Relaxed structures: YAgS2

Films of YAgS2 with (001) faces were cut to different thicknesses. Each has the bulk's composition, and bare surfaces. Indices refer to the conventional cell of the ordered crystal (P-421m). The in-plane lattice was held at the bulk's, and all atoms relaxed.

YAgS2 (P-421m), relaxed in r2SCAN+SOC:
{"group": "P-42_1m", "cell": {"a": 6.544, "c": 4.093}, "sites": [["Ag", "2a", 0, 0, 0], ["S", "4e", 0.2004, 0.2996, 0.2649], ["Y", "2c", 0, 0.5, 0.7671]]}

The (001) surface of YAgS2 (P-421m), 4.1 Å film, relaxed in HSE06:
8
Lattice="6.5464 0 0 0 6.5464 0 0 0 15.2271" pbc="T T F"
S 4.91 1.637 6.375
S 1.637 4.91 6.375
Ag 0 0 7.614
Y 3.273 0 7.614
Y 0 3.273 7.614
Ag 3.273 3.273 7.614
S 1.637 1.637 8.852
S 4.91 4.91 8.852

The (001) surface of YAgS2 (P-421m), 4.1 Å film, relaxed in PBEsol:
8
Lattice="6.4161 0 0 0 6.4161 0 0 0 15.2271" pbc="T T F"
S 4.812 1.604 6.343
S 1.604 4.812 6.343
Ag 0 0 7.614
Y 3.208 0 7.614
Y 0 3.208 7.613
Ag 3.208 3.208 7.614
S 1.604 1.604 8.884
S 4.812 4.812 8.884

The (001) surface of YAgS2 (P-421m), 4.1 Å film, relaxed in r2SCAN:
8
Lattice="6.5455 0 0 0 6.5455 0 0 0 15.2271" pbc="T T F"
S 4.909 1.636 6.366
S 1.636 4.909 6.366
Ag 0 0 7.614
Y 3.273 0 7.614
Y 0 3.273 7.614
Ag 3.273 3.273 7.614
S 1.636 1.636 8.861
S 4.909 4.909 8.861

The (001) surface of YAgS2 (P-421m), 4.1 Å film, relaxed in r2SCAN+SOC:
8
Lattice="6.5434 0 0 0 6.5434 0 0 0 15.2271" pbc="T T F"
S 4.908 1.636 6.365
S 1.636 4.908 6.365
Ag 0 0 7.614
Y 3.272 0 7.614
Y 0 3.272 7.614
Ag 3.272 3.272 7.614
S 1.636 1.636 8.862
S 4.908 4.908 8.862

The (001) surface of YAgS2 (P-421m), 8.2 Å film, relaxed in HSE06:
16
Lattice="6.5464 0 0 0 6.5464 0 0 0 19.3078" pbc="T T F"
S 4.723 1.45 6.459
S 1.823 5.096 6.459
Y 0 3.273 7.15
Ag 0 0 7.58
Ag 3.273 3.273 7.58
Y 3.273 0 8.218
S 1.38 1.893 8.838
S 5.167 4.653 8.838
S 4.653 1.38 10.47
S 1.893 5.167 10.47
Y 0 3.273 11.09
Ag 0 0 11.728
Ag 3.273 3.273 11.728
Y 3.273 0 12.158
S 1.45 1.823 12.848
S 5.096 4.723 12.848

The (001) surface of YAgS2 (P-421m), 8.2 Å film, relaxed in PBEsol:
16
Lattice="6.4161 0 0 0 6.4161 0 0 0 19.3078" pbc="T T F"
S 4.625 1.417 6.443
S 1.791 4.999 6.443
Y 0 3.208 7.177
Ag 0 0 7.614
Ag 3.208 3.208 7.614
Y 3.208 0 8.207
S 1.359 1.849 8.877
S 5.057 4.568 8.877
S 4.568 1.359 10.431
S 1.849 5.057 10.431
Y 0 3.208 11.101
Ag 0 0 11.693
Ag 3.208 3.208 11.693
Y 3.208 0 12.13
S 1.417 1.791 12.864
S 4.999 4.625 12.864

The (001) surface of YAgS2 (P-421m), 8.2 Å film, relaxed in r2SCAN:
16
Lattice="6.5455 0 0 0 6.5455 0 0 0 19.3078" pbc="T T F"
S 4.718 1.445 6.457
S 1.827 5.1 6.457
Y 0 3.273 7.136
Ag 0 0 7.592
Ag 3.273 3.273 7.592
Y 3.273 0 8.223
S 1.376 1.897 8.84
S 5.169 4.649 8.84
S 4.649 1.376 10.468
S 1.897 5.169 10.468
Y 0 3.273 11.085
Ag 0 0 11.716
Ag 3.273 3.273 11.716
Y 3.273 0 12.172
S 1.445 1.827 12.85
S 5.1 4.718 12.85

The (001) surface of YAgS2 (P-421m), 8.2 Å film, relaxed in r2SCAN+SOC:
16
Lattice="6.5434 0 0 0 6.5434 0 0 0 19.3078" pbc="T T F"
S 4.716 1.445 6.456
S 1.827 5.099 6.456
Y 0 3.272 7.135
Ag 0 0 7.591
Ag 3.272 3.272 7.591
Y 3.272 0 8.223
S 1.376 1.896 8.84
S 5.168 4.647 8.84
S 4.647 1.376 10.468
S 1.896 5.168 10.468
Y 0 3.272 11.085
Ag 0 0 11.716
Ag 3.272 3.272 11.716
Y 3.272 0 12.173
S 1.445 1.827 12.851
S 5.099 4.716 12.851

The (001) surface of YAgS2 (P-421m), 12.2 Å film, relaxed in HSE06:
24
Lattice="6.5464 0 0 0 6.5464 0 0 0 23.3884" pbc="T T F"
S 4.704 1.431 6.477
S 1.842 5.116 6.477
Y 0 3.273 7.076
Ag 0 0 7.553
Ag 3.273 3.273 7.553
Y 3.273 0 8.328
S 1.358 1.915 8.804
S 5.188 4.631 8.804
S 4.598 1.325 10.547
S 1.948 5.221 10.547
Y 0 3.273 10.916
Ag 0 0 11.694
Ag 3.273 3.273 11.694
Y 3.273 0 12.472
S 1.325 1.948 12.842
S 5.221 4.598 12.842
S 4.631 1.358 14.584
S 1.915 5.188 14.584
Y 0 3.273 15.06
Ag 0 0 15.836
Ag 3.273 3.273 15.836
Y 3.273 0 16.313
S 1.431 1.842 16.912
S 5.116 4.704 16.912

The (001) surface of YAgS2 (P-421m), 12.2 Å film, relaxed in PBEsol:
24
Lattice="6.4161 0 0 0 6.4161 0 0 0 23.3884" pbc="T T F"
S 4.605 1.397 6.464
S 1.811 5.019 6.464
Y 0 3.208 7.119
Ag 0 0 7.6
Ag 3.208 3.208 7.6
Y 3.208 0 8.302
S 1.341 1.867 8.853
S 5.075 4.549 8.853
S 4.52 1.312 10.516
S 1.896 5.104 10.516
Y 0 3.208 10.959
Ag 0 0 11.694
Ag 3.208 3.208 11.694
Y 3.208 0 12.429
S 1.312 1.896 12.872
S 5.104 4.52 12.872
S 4.549 1.341 14.536
S 1.867 5.075 14.536
Y 0 3.208 15.087
Ag 0 0 15.788
Ag 3.208 3.208 15.788
Y 3.208 0 16.269
S 1.397 1.811 16.924
S 5.019 4.605 16.924

The (001) surface of YAgS2 (P-421m), 12.2 Å film, relaxed in r2SCAN:
24
Lattice="6.5455 0 0 0 6.5455 0 0 0 23.3884" pbc="T T F"
S 4.699 1.427 6.475
S 1.846 5.119 6.475
Y 0 3.273 7.066
Ag 0 0 7.564
Ag 3.273 3.273 7.564
Y 3.273 0 8.327
S 1.357 1.916 8.807
S 5.188 4.63 8.807
S 4.6 1.327 10.544
S 1.946 5.218 10.544
Y 0 3.273 10.916
Ag 0 0 11.694
Ag 3.273 3.273 11.694
Y 3.273 0 12.472
S 1.327 1.946 12.845
S 5.218 4.6 12.845
S 4.63 1.357 14.582
S 1.916 5.188 14.582
Y 0 3.273 15.062
Ag 0 0 15.824
Ag 3.273 3.273 15.824
Y 3.273 0 16.322
S 1.427 1.846 16.914
S 5.119 4.699 16.914

The (001) surface of YAgS2 (P-421m), 12.2 Å film, relaxed in r2SCAN+SOC:
24
Lattice="6.5434 0 0 0 6.5434 0 0 0 23.3884" pbc="T T F"
S 4.698 1.426 6.473
S 1.846 5.117 6.473
Y 0 3.272 7.064
Ag 0 0 7.563
Ag 3.272 3.272 7.563
Y 3.272 0 8.325
S 1.357 1.915 8.805
S 5.187 4.628 8.805
S 4.598 1.327 10.543
S 1.945 5.217 10.543
Y 0 3.272 10.916
Ag 0 0 11.694
Ag 3.272 3.272 11.694
Y 3.272 0 12.473
S 1.327 1.945 12.845
S 5.217 4.598 12.845
S 4.628 1.357 14.583
S 1.915 5.187 14.583
Y 0 3.272 15.063
Ag 0 0 15.826
Ag 3.272 3.272 15.826
Y 3.272 0 16.324
S 1.426 1.846 16.916
S 5.117 4.698 16.916

The (001) surface of YAgS2 (P-421m), 16.3 Å film, relaxed in HSE06:
32
Lattice="6.5464 0 0 0 6.5464 0 0 0 27.469" pbc="T T F"
S 4.7 1.426 6.475
S 1.847 5.12 6.475
Y 0 3.273 7.052
Ag 0 0 7.539
Ag 3.273 3.273 7.539
Y 3.273 0 8.349
S 1.354 1.919 8.789
S 5.193 4.627 8.789
S 4.587 1.314 10.565
S 1.959 5.232 10.565
Y 0 3.273 10.873
Ag 0 0 11.668
Ag 3.273 3.273 11.668
Y 3.273 0 12.562
S 1.32 1.953 12.813
S 5.226 4.594 12.813
S 4.594 1.32 14.656
S 1.953 5.226 14.656
Y 0 3.273 14.907
Ag 0 0 15.801
Ag 3.273 3.273 15.801
Y 3.273 0 16.596
S 1.314 1.959 16.904
S 5.232 4.587 16.904
S 4.627 1.354 18.68
S 1.919 5.193 18.68
Y 0 3.273 19.12
Ag 0 0 19.93
Ag 3.273 3.273 19.93
Y 3.273 0 20.417
S 1.426 1.847 20.994
S 5.12 4.7 20.994

The (001) surface of YAgS2 (P-421m), 16.3 Å film, relaxed in PBEsol:
32
Lattice="6.4161 0 0 0 6.4161 0 0 0 27.469" pbc="T T F"
S 4.6 1.392 6.469
S 1.816 5.024 6.469
Y 0 3.208 7.105
Ag 0 0 7.596
Ag 3.208 3.208 7.596
Y 3.208 0 8.325
S 1.337 1.871 8.845
S 5.079 4.545 8.845
S 4.507 1.299 10.542
S 1.909 5.117 10.542
Y 0 3.208 10.927
Ag 0 0 11.682
Ag 3.208 3.208 11.682
Y 3.208 0 12.517
S 1.306 1.902 12.853
S 5.11 4.514 12.853
S 4.514 1.306 14.616
S 1.902 5.11 14.616
Y 0 3.208 14.952
Ag 0 0 15.787
Ag 3.208 3.208 15.787
Y 3.208 0 16.542
S 1.299 1.909 16.927
S 5.117 4.507 16.927
S 4.545 1.337 18.624
S 1.871 5.079 18.624
Y 0 3.208 19.144
Ag 0 0 19.873
Ag 3.208 3.208 19.873
Y 3.208 0 20.364
S 1.392 1.816 21
S 5.024 4.6 21

The (001) surface of YAgS2 (P-421m), 16.3 Å film, relaxed in r2SCAN:
32
Lattice="6.5455 0 0 0 6.5455 0 0 0 27.469" pbc="T T F"
S 4.695 1.422 6.473
S 1.85 5.123 6.473
Y 0 3.273 7.043
Ag 0 0 7.551
Ag 3.273 3.273 7.551
Y 3.273 0 8.347
S 1.353 1.919 8.791
S 5.192 4.626 8.791
S 4.589 1.316 10.561
S 1.956 5.229 10.561
Y 0 3.273 10.874
Ag 0 0 11.668
Ag 3.273 3.273 11.668
Y 3.273 0 12.56
S 1.323 1.95 12.816
S 5.222 4.596 12.816
S 4.596 1.323 14.653
S 1.95 5.222 14.653
Y 0 3.273 14.909
Ag 0 0 15.801
Ag 3.273 3.273 15.801
Y 3.273 0 16.595
S 1.316 1.956 16.908
S 5.229 4.589 16.908
S 4.626 1.353 18.678
S 1.919 5.192 18.678
Y 0 3.273 19.122
Ag 0 0 19.918
Ag 3.273 3.273 19.918
Y 3.273 0 20.426
S 1.422 1.85 20.996
S 5.123 4.695 20.996

The (001) surface of YAgS2 (P-421m), 16.3 Å film, relaxed in r2SCAN+SOC:
32
Lattice="6.5434 0 0 0 6.5434 0 0 0 27.469" pbc="T T F"
S 4.693 1.422 6.471
S 1.85 5.122 6.471
Y 0 3.272 7.041
Ag 0 0 7.549
Ag 3.272 3.272 7.549
Y 3.272 0 8.345
S 1.353 1.919 8.79
S 5.191 4.625 8.79
S 4.588 1.316 10.56
S 1.956 5.227 10.56
Y 0 3.272 10.873
Ag 0 0 11.667
Ag 3.272 3.272 11.667
Y 3.272 0 12.56
S 1.323 1.949 12.816
S 5.221 4.594 12.816
S 4.594 1.323 14.653
S 1.949 5.221 14.653
Y 0 3.272 14.909
Ag 0 0 15.802
Ag 3.272 3.272 15.802
Y 3.272 0 16.596
S 1.316 1.956 16.909
S 5.227 4.588 16.909
S 4.625 1.353 18.679
S 1.919 5.191 18.679
Y 0 3.272 19.124
Ag 0 0 19.92
Ag 3.272 3.272 19.92
Y 3.272 0 20.428
S 1.422 1.85 20.998
S 5.122 4.693 20.998
